Computed properties of Ba4PTe2I (I4/mmm)

This crystal was derived from Ba4SbTe2Br (I4/mmm) by replacing Br by I, then replacing Sb by P.

Method
r2SCAN: meta-GGA DFT (our DFT code), gave the structure
HSE06: hybrid DFT (VASP), at the r2SCAN geometry
PBEsol: plane-wave DFT (our DFT code), relaxed for itself
PBE0+SOC: hybrid DFT (our DFT code), at the r2SCAN geometry

Computing times, on virtual CPUs of a shared AMD EPYC server
Method | k-points | One run
r2SCAN (our DFT code) | 5×5×5 | 67 s on 1 CPU
PBEsol (our DFT code) | 5×5×5 | 33 s on 1 CPU
TPSS (VASP) | 5×5×5 | not given
MS-PBEl (VASP) | 5×5×5 | not given
HSE06 (VASP) | 3×3×3 | not given
PBE0+SOC (our DFT code) | 3×3×3 | 2.1 min on 6 CPUs
One run is the wall time to compute the 8-atom cell from scratch, at fixed geometry with those k-points, plus any analysis of its bands, orbitals and charges, which differs between methods.

The formation energy's elemental references include the I2 molecule and orthorhombic P. PBE0 is a global hybrid on PBE. PBE0 typically makes a semiconductor's gap 0.5 eV too wide.

Structure
data_Ba4PTe2I
_symmetry_space_group_name_H-M 'I4/mmm'
_symmetry_Int_Tables_number 139
_cell_length_a 6.949
_cell_length_b 6.949
_cell_length_c 14.083
_cell_angle_alpha 90
_cell_angle_beta 90
_cell_angle_gamma 90
loop_
_atom_site_label
_atom_site_fract_x
_atom_site_fract_y
_atom_site_fract_z
I1 0 0 0.5
P1 0 0 0
Te1 0 0.5 0.25
Ba1 0 0.5 0
Ba2 0 0 0.2204

Stability
At 0 K, r2SCAN finds no imaginary vibration at the zone centre.

Properties
Property | Method and value
Band gap (eV) | r2SCAN gives 1.10, HSE06 gives 1.47, PBEsol gives 0.68, PBE0+SOC gives 2.09
Formation energy (eV/atom) | r2SCAN gives −1.899, PBEsol gives −1.624
Volume per atom (Å³) | r2SCAN gives 42.51, PBEsol gives 40.31
Bulk modulus (GPa) | PBEsol gives 30
Harmonic-mean electron mass (m_e) | r2SCAN gives 0.374, PBEsol gives 0.331
Harmonic-mean hole mass (m_e) | r2SCAN gives 0.64, PBEsol gives 0.54
Shear modulus (GPa) | PBEsol gives 17
Debye temperature from elasticity (K) | PBEsol gives 177

In r2SCAN the gap is indirect; the valence edge is mainly P p; the conduction edge is mainly Ba d.